Relaxed structures: InGaSeTe

Sheets with different numbers of (0001) layers were taken from layered InGaSeTe, stacked as in the bulk. Indices refer to the conventional cell of the ordered crystal (R3m). Each sheet stands free in vacuum, and its atoms and in-plane lattice relaxed.

A sheet of InGaSeTe (R3m), 1 layer, relaxed in PBE+D3(BJ) (GPAW):
4
Lattice="4.0302 0 0 -2.0151 3.4903 0 0 0 18.2216" pbc="T T F"
Se 2.015 1.163 6.488
Ga 0 0 7.57
In 0 0 10.183
Te 2.015 1.163 11.73

A sheet of InGaSeTe (R3m), 2 layers, relaxed in PBE+D3(BJ) (GPAW):
8
Lattice="4.0344 0 0 -2.0172 3.4939 0 0 0 26.5615" pbc="T T F"
Se 2.017 1.165 6.474
Ga 0 0 7.55
In 0 0 10.164
Te 2.017 1.165 11.703
Se 0 2.329 14.851
Ga 2.017 1.165 15.93
In 2.017 1.165 18.543
Te 0 2.329 20.087

A sheet of InGaSeTe (R3m), 3 layers, relaxed in PBE+D3(BJ) (GPAW):
12
Lattice="4.0373 0 0 -2.0186 3.4964 0 0 0 34.9014" pbc="T T F"
Se 2.019 1.165 6.481
Ga 0 0 7.555
In 0 0 10.169
Te 2.019 1.165 11.705
Se 0 2.331 14.838
Ga 2.019 1.165 15.912
In 2.019 1.165 18.524
Te 0 2.331 20.061
Se 0 0 23.187
Ga 0 2.331 24.264
In 0 2.331 26.877
Te 0 0 28.419
